RbK4AuAs2 (R-3m)

This crystal was modelled from RbK4CuSb2 (R-3m) by replacing Sb by As, then replacing Cu by Au.

How was it computed?
HSE06: hybrid DFT (VASP), gave the structure
r2SCAN: meta-GGA DFT (VASP), relaxed for itself
MACE-MPA-0: machine-learned potential, relaxed for itself
r2SCAN0: hybrid DFT (VASP), at the HSE06 geometry

Computing times, on virtual CPUs of a shared Intel Xeon server
Method | k-points | One run
HSE06 (VASP) | 3×3×3 | 5.4 min on 8 CPUs
r2SCAN (VASP) | 5×5×5 | 3.9 min on 4 CPUs
LAK (VASP) | 5×5×5 | 14 min on 1 CPU
r2SCAN0 (VASP) | 3×3×3 | 4.6 min on 8 CPUs
MACE-MPA-0 | n/a | under 1 s on 1 CPU
One run is the wall time to compute the 8-atom cell from scratch, at fixed geometry with those k-points, plus any analysis of its bands, orbitals and charges, which differs between methods. Semilocal runs correct the energies, forces and stresses of HSE06 (VASP) for a coarse k-mesh, and a single run's time leaves them out.

r2SCAN0 is a global hybrid on r2SCAN. r2SCAN0 typically makes a semiconductor's gap 0.7 eV too wide. The HSE06 k-mesh is coarse, which can put its gap about 0.05 eV off.

Where are the atoms?
The crystal is trigonal (R-3m). Its primitive cell in extended XYZ format, in Å:
8
Lattice="-2.8804 4.9889 0 2.8804 4.9889 0 -2.8804 -1.663 -9.208" pbc="T T T"
K 0 3.326 -5.585
K -2.88 4.989 -3.623
K 0 3.326 -1.431
K -2.88 4.989 -7.777
Au -2.88 1.663 -4.604
Rb 0 0 0
As -2.88 1.663 -7.098
As 0 6.652 -2.11

What is known of its stability?
At 0 K, MACE-MPA-0 finds no imaginary vibration in a supercell of 32 atoms.

What does the calculation predict?
Property | Method and value
Band gap (eV) | HSE06 gives 1.34, r2SCAN gives 1.23, r2SCAN0 gives 2.24
Formation energy (eV/atom) | HSE06 gives −0.474, r2SCAN gives −0.566, MACE-MPA-0 gives −0.424
Volume per atom (Å³) | HSE06 gives 33.08, r2SCAN gives 32.45, MACE-MPA-0 gives 33.20
Bulk modulus (GPa) | MACE-MPA-0 gives 17
Harmonic-mean electron mass (m_e) | HSE06 gives 0.222, r2SCAN gives 0.245

In HSE06 the gap is indirect; the conduction edge is mainly As s and Au d.